Orthorhombic Ti4Ga3Al from first principles

Ti4Ga3Al was derived from Zr4Ga3Al (Pmm2) by replacing Zr by Ti.

Method
Structure relaxed by r2SCAN in our DFT code. Also run on that structure: optB86b-vdW (VASP). Relaxed separately: PBEsol (our DFT code) and the machine-learned potential PET-OMat-S.

Computing times, on virtual CPUs of a shared AMD EPYC server
Method | k-points | One run
r2SCAN (our DFT code) | 9×9×4 | 64 s on 1 CPU
PBEsol (our DFT code) | 9×9×4 | 52 s on 1 CPU
optB86b-vdW (VASP) | 9×9×4 | not given
MS-B86bl (VASP) | 9×9×4 | not given
r2SCAN+SOC (our DFT code) | 9×9×4 | 78 s on 2 CPUs
PET-OMat-S | n/a | under 1 s on 1 CPU
One run is the wall time to compute the 8-atom cell from scratch, at fixed geometry with those k-points, plus any analysis of its bands, orbitals and charges, which differs between methods.

The cell's proportions changed by 32% as it relaxed. r2SCAN: This metal's shear constants change too much with the k-mesh or smearing to give. The density of states is a broadened average over interpolated bands, and can be 20% or more from the value at the Fermi level itself.

Structure
The crystal is orthorhombic (Pmm2). Its primitive cell in extended XYZ format, in Å:
8
Lattice="4.0135 0 0 0 3.0971 0 0 0 10.2862" pbc="T T T"
Al 2.007 1.549 9.549
Ga 0 0 2.879
Ga 0 1.549 8.014
Ga 2.007 0 4.429
Ti 0 0 0.215
Ti 0 1.549 5.346
Ti 2.007 0 7.087
Ti 2.007 1.549 1.957

Stability
At 0 K, PBEsol finds no imaginary vibration at the zone centre, though PET-OMat-S finds a vibration that is very soft or unstable.

Properties
Property | Method and value
Formation energy (eV/atom) | r2SCAN gives −0.480, PBEsol gives −0.460, PET-OMat-S gives −0.419
Volume per atom (Å³) | r2SCAN gives 15.98, PBEsol gives 15.70, PET-OMat-S gives 16.28
Bulk modulus (GPa) | r2SCAN gives 125, PBEsol gives 126
Density of states at E_F (states/eV per atom) | r2SCAN gives 0.70, PBEsol gives 0.75, optB86b-vdW gives 0.77
Shear modulus (GPa) | PBEsol gives 64
Debye temperature from elasticity (K) | PBEsol gives 446
Highest phonon at Γ (cm⁻¹) | PBEsol gives 400, PET-OMat-S gives 384

It has no band gap in r2SCAN, and the states at the Fermi level are mainly Ti d.